Relaxed structures: AgBSe2

In AgBSe2, every Ag atom was replaced by Li, Na or Au. Each began in the structure of AgBSe2, and the atoms and the lattice relaxed within its symmetry.

AgBSe2 (I-42d), relaxed in PBEsol (VASP):
{"group": "I-42d", "cell": {"a": 5.679, "c": 9.24}, "sites": [["Ag", "4a", 0, 0, 0], ["B", "4b", 0, 0, 0.5], ["Se", "8d", 0.1743, 0.75, 0.625]]}

AgBSe2 (I-42d), relaxed in PBEsol+D3(BJ) (GPAW):
{"group": "I-42d", "cell": {"a": 5.645, "c": 9.061}, "sites": [["Ag", "4a", 0, 0, 0], ["B", "4b", 0, 0, 0.5], ["Se", "8d", 0.1746, 0.75, 0.625]]}

AgBSe2 (I-42d), relaxed in vdW-DF-C09 (SIESTA):
{"group": "I-42d", "cell": {"a": 5.811, "c": 9.083}, "sites": [["Ag", "4a", 0, 0, 0], ["B", "4b", 0, 0, 0.5], ["Se", "8d", 0.1726, 0.75, 0.625]]}

LiBSe2 (I-42d), relaxed in PBEsol+D3(BJ) (GPAW):
{"group": "I-42d", "cell": {"a": 5.659, "c": 8.418}, "sites": [["B", "4b", 0, 0, 0.5], ["Li", "4a", 0, 0, 0], ["Se", "8d", 0.1849, 0.75, 0.625]]}

LiBSe2 (I-42d), relaxed in vdW-DF-C09 (SIESTA):
{"group": "I-42d", "cell": {"a": 5.73, "c": 8.725}, "sites": [["B", "4b", 0, 0, 0.5], ["Li", "4a", 0, 0, 0], ["Se", "8d", 0.1858, 0.75, 0.625]]}

NaBSe2 (I-42d), relaxed in PBEsol+D3(BJ) (GPAW):
{"group": "I-42d", "cell": {"a": 6.184, "c": 7.766}, "sites": [["B", "4b", 0, 0, 0.5], ["Na", "4a", 0, 0, 0], ["Se", "8d", 0.1552, 0.75, 0.625]]}

NaBSe2 (I-42d), relaxed in r2SCAN (VASP):
{"group": "I-42d", "cell": {"a": 6.225, "c": 8.12}, "sites": [["B", "4b", 0, 0, 0.5], ["Na", "4a", 0, 0, 0], ["Se", "8d", 0.1528, 0.75, 0.625]]}

NaBSe2 (I-42d), relaxed in HSE06 (VASP):
{"group": "I-42d", "cell": {"a": 6.205, "c": 8.16}, "sites": [["B", "4b", 0, 0, 0.5], ["Na", "4a", 0, 0, 0], ["Se", "8d", 0.1511, 0.75, 0.625]]}

NaBSe2 (I-42d), relaxed in vdW-DF-C09 (SIESTA):
{"group": "I-42d", "cell": {"a": 6.264, "c": 8.058}, "sites": [["B", "4b", 0, 0, 0.5], ["Na", "4a", 0, 0, 0], ["Se", "8d", 0.156, 0.75, 0.625]]}

AuBSe2 (I-42d), unstable to distortion according to a learned potential, relaxed in PBEsol+D3(BJ) (GPAW):
{"group": "I-42d", "cell": {"a": 5.55, "c": 9.417}, "sites": [["Au", "4a", 0, 0, 0], ["B", "4b", 0, 0, 0.5], ["Se", "8d", 0.1769, 0.75, 0.625]]}

AuBSe2 (I-42d), unstable to distortion according to a learned potential, relaxed in vdW-DF-C09 (SIESTA):
{"group": "I-42d", "cell": {"a": 5.714, "c": 9.393}, "sites": [["Au", "4a", 0, 0, 0], ["B", "4b", 0, 0, 0.5], ["Se", "8d", 0.1751, 0.75, 0.625]]}

NaBSe2 (I-42d), held on the lattice of AgBSe2, relaxed in PBEsol (VASP):
{"group": "I-42d", "cell": {"a": 5.679, "c": 9.24}, "sites": [["B", "4b", 0, 0, 0.5], ["Na", "4a", 0, 0, 0], ["Se", "8d", 0.162, 0.75, 0.625]]}

NaBSe2 (I-42d), held on the lattice of AgBSe2, relaxed in PBEsol+D3(BJ) (GPAW):
{"group": "I-42d", "cell": {"a": 5.645, "c": 9.062}, "sites": [["B", "4b", 0, 0, 0.5], ["Na", "4a", 0, 0, 0], ["Se", "8d", 0.1638, 0.75, 0.625]]}

NaBSe2 (I-42d), held on the lattice of AgBSe2, relaxed in r2SCAN (VASP):
{"group": "I-42d", "cell": {"a": 5.783, "c": 9.14}, "sites": [["B", "4b", 0, 0, 0.5], ["Na", "4a", 0, 0, 0], ["Se", "8d", 0.161, 0.75, 0.625]]}

NaBSe2 (I-42d), held on the lattice of AgBSe2, relaxed in HSE06 (VASP):
{"group": "I-42d", "cell": {"a": 5.77, "c": 9.153}, "sites": [["B", "4b", 0, 0, 0.5], ["Na", "4a", 0, 0, 0], ["Se", "8d", 0.1593, 0.75, 0.625]]}

NaBSe2 (I-42d), held on the lattice of AgBSe2, relaxed in vdW-DF-C09 (SIESTA):
{"group": "I-42d", "cell": {"a": 5.811, "c": 9.082}, "sites": [["B", "4b", 0, 0, 0.5], ["Na", "4a", 0, 0, 0], ["Se", "8d", 0.1641, 0.75, 0.625]]}
